Relaxed structures: NpO2

Films of NpO2 with (110) faces were cut to different thicknesses. Each has the bulk's composition, and bare surfaces. The in-plane lattice was held at the bulk's, and all atoms relaxed.

The (110) surface of NpO2 (Fm-3m), 3.8 Å film, spin-polarized, relaxed in PBEsol:
6
Lattice="3.7657 0 0 0 5.3254 0 0 0 14.8833" pbc="T T F"
O 0 1.387 6.493
O 0 3.938 6.493
Np 1.883 2.663 6.784
Np 0 0 8.099
O 1.883 1.275 8.39
O 1.883 4.05 8.39

The (110) surface of NpO2 (Fm-3m), 5.6 Å film, spin-polarized, relaxed in PBEsol:
9
Lattice="3.7657 0 0 0 5.3254 0 0 0 16.7665" pbc="T T F"
O 0 1.394 6.552
Np 1.883 2.663 6.636
O 0 3.931 6.552
Np 0 0 8.383
O 1.883 1.336 8.383
O 1.883 3.989 8.383
Np 1.883 2.663 10.131
O 0 1.394 10.214
O 0 3.931 10.214

The (110) surface of NpO2 (Fm-3m), 7.5 Å film, spin-polarized, relaxed in PBEsol:
12
Lattice="3.7657 0 0 0 5.3254 0 0 0 18.6498" pbc="T T F"
O 0 1.395 6.531
O 0 3.93 6.531
Np 1.883 2.663 6.695
Np 0 0 8.267
O 1.883 1.332 8.418
O 1.883 3.993 8.418
O 0 1.33 10.232
O 0 3.995 10.232
Np 1.883 2.663 10.383
Np 0 0 11.955
O 1.883 1.268 12.119
O 1.883 4.058 12.119

The (110) surface of NpO2 (Fm-3m), 9.4 Å film, spin-polarized, relaxed in PBEsol:
15
Lattice="3.7657 0 0 0 5.3254 0 0 0 20.5331" pbc="T T F"
O 0 1.394 6.537
O 0 3.931 6.537
Np 1.883 2.663 6.662
Np 0 0 8.31
O 1.883 1.331 8.399
O 1.883 3.994 8.399
O 0 1.333 10.267
Np 1.883 2.663 10.267
O 0 3.993 10.267
O 1.883 1.331 12.134
O 1.883 3.994 12.134
Np 0 0 12.223
Np 1.883 2.663 13.871
O 0 1.394 13.996
O 0 3.931 13.996
